Relaxed structures: ScGaAlN3

Hydrostatic pressure was applied to ScGaAlN3. The atoms and the lattice relaxed at each pressure.

ScGaAlN3 (I4mm), relaxed in r2SCAN (VASP):
{"group": "I4mm", "cell": {"a": 3.056, "c": 12.647}, "sites": [["Al", "2a", 0, 0, 0.0022], ["Ga", "2a", 0, 0, 0.6626], ["N", "2a", 0, 0, 0.1585], ["N", "2a", 0, 0, 0.5048], ["N", "2a", 0, 0, 0.8389], ["Sc", "2a", 0, 0, 0.3329]]}

ScGaAlN3 (I4mm), relaxed in LDA (GPAW):
{"group": "I4mm", "cell": {"a": 3.021, "c": 12.53}, "sites": [["Al", "2a", 0, 0, 0.0017], ["Ga", "2a", 0, 0, 0.6644], ["N", "2a", 0, 0, 0.1592], ["N", "2a", 0, 0, 0.5036], ["N", "2a", 0, 0, 0.8383], ["Sc", "2a", 0, 0, 0.3329]]}

ScGaAlN3 (I4mm), at 2.5 GPa, relaxed in r2SCAN (VASP):
{"group": "I4mm", "cell": {"a": 3.045, "c": 12.606}, "sites": [["Al", "2a", 0, 0, 0.0021], ["Ga", "2a", 0, 0, 0.6628], ["N", "2a", 0, 0, 0.1586], ["N", "2a", 0, 0, 0.5048], ["N", "2a", 0, 0, 0.8388], ["Sc", "2a", 0, 0, 0.3329]]}

ScGaAlN3 (I4mm), at 2.5 GPa, relaxed in PBEsol (VASP):
{"group": "I4mm", "cell": {"a": 3.036, "c": 12.573}, "sites": [["Al", "2a", 0, 0, 0.0018], ["Ga", "2a", 0, 0, 0.6633], ["N", "2a", 0, 0, 0.159], ["N", "2a", 0, 0, 0.5046], ["N", "2a", 0, 0, 0.8386], ["Sc", "2a", 0, 0, 0.3327]]}

ScGaAlN3 (I4mm), at 2.5 GPa, relaxed in LDA (GPAW):
{"group": "I4mm", "cell": {"a": 3.01, "c": 12.493}, "sites": [["Al", "2a", 0, 0, 0.0016], ["Ga", "2a", 0, 0, 0.6646], ["N", "2a", 0, 0, 0.1592], ["N", "2a", 0, 0, 0.5035], ["N", "2a", 0, 0, 0.8383], ["Sc", "2a", 0, 0, 0.3329]]}

ScGaAlN3 (I4mm), at 5 GPa, relaxed in r2SCAN (VASP):
{"group": "I4mm", "cell": {"a": 3.034, "c": 12.566}, "sites": [["Al", "2a", 0, 0, 0.002], ["Ga", "2a", 0, 0, 0.6631], ["N", "2a", 0, 0, 0.1586], ["N", "2a", 0, 0, 0.5047], ["N", "2a", 0, 0, 0.8387], ["Sc", "2a", 0, 0, 0.3328]]}

ScGaAlN3 (I4mm), at 5 GPa, relaxed in PBEsol (VASP):
{"group": "I4mm", "cell": {"a": 3.025, "c": 12.534}, "sites": [["Al", "2a", 0, 0, 0.0017], ["Ga", "2a", 0, 0, 0.6635], ["N", "2a", 0, 0, 0.159], ["N", "2a", 0, 0, 0.5046], ["N", "2a", 0, 0, 0.8386], ["Sc", "2a", 0, 0, 0.3326]]}

ScGaAlN3 (I4mm), at 5 GPa, relaxed in LDA (GPAW):
{"group": "I4mm", "cell": {"a": 3.0, "c": 12.458}, "sites": [["Al", "2a", 0, 0, 0.0015], ["Ga", "2a", 0, 0, 0.6647], ["N", "2a", 0, 0, 0.1592], ["N", "2a", 0, 0, 0.5035], ["N", "2a", 0, 0, 0.8383], ["Sc", "2a", 0, 0, 0.3328]]}

ScGaAlN3 (I4mm), at 7.5 GPa, relaxed in r2SCAN (VASP):
{"group": "I4mm", "cell": {"a": 3.023, "c": 12.528}, "sites": [["Al", "2a", 0, 0, 0.002], ["Ga", "2a", 0, 0, 0.6633], ["N", "2a", 0, 0, 0.1586], ["N", "2a", 0, 0, 0.5047], ["N", "2a", 0, 0, 0.8386], ["Sc", "2a", 0, 0, 0.3328]]}

ScGaAlN3 (I4mm), at 7.5 GPa, relaxed in PBEsol (VASP):
{"group": "I4mm", "cell": {"a": 3.015, "c": 12.497}, "sites": [["Al", "2a", 0, 0, 0.0016], ["Ga", "2a", 0, 0, 0.6637], ["N", "2a", 0, 0, 0.159], ["N", "2a", 0, 0, 0.5045], ["N", "2a", 0, 0, 0.8385], ["Sc", "2a", 0, 0, 0.3326]]}

ScGaAlN3 (I4mm), at 7.5 GPa, relaxed in LDA (GPAW):
{"group": "I4mm", "cell": {"a": 2.991, "c": 12.424}, "sites": [["Al", "2a", 0, 0, 0.0014], ["Ga", "2a", 0, 0, 0.6648], ["N", "2a", 0, 0, 0.1592], ["N", "2a", 0, 0, 0.5034], ["N", "2a", 0, 0, 0.8383], ["Sc", "2a", 0, 0, 0.3328]]}

ScGaAlN3 (I4mm), at 10 GPa, relaxed in r2SCAN (VASP):
{"group": "I4mm", "cell": {"a": 3.014, "c": 12.491}, "sites": [["Al", "2a", 0, 0, 0.0019], ["Ga", "2a", 0, 0, 0.6635], ["N", "2a", 0, 0, 0.1587], ["N", "2a", 0, 0, 0.5046], ["N", "2a", 0, 0, 0.8386], ["Sc", "2a", 0, 0, 0.3328]]}

ScGaAlN3 (I4mm), at 10 GPa, relaxed in PBEsol (VASP):
{"group": "I4mm", "cell": {"a": 3.005, "c": 12.461}, "sites": [["Al", "2a", 0, 0, 0.0016], ["Ga", "2a", 0, 0, 0.6639], ["N", "2a", 0, 0, 0.1591], ["N", "2a", 0, 0, 0.5045], ["N", "2a", 0, 0, 0.8385], ["Sc", "2a", 0, 0, 0.3325]]}

ScGaAlN3 (I4mm), at 10 GPa, relaxed in LDA (GPAW):
{"group": "I4mm", "cell": {"a": 2.982, "c": 12.391}, "sites": [["Al", "2a", 0, 0, 0.0014], ["Ga", "2a", 0, 0, 0.665], ["N", "2a", 0, 0, 0.1593], ["N", "2a", 0, 0, 0.5034], ["N", "2a", 0, 0, 0.8383], ["Sc", "2a", 0, 0, 0.3327]]}
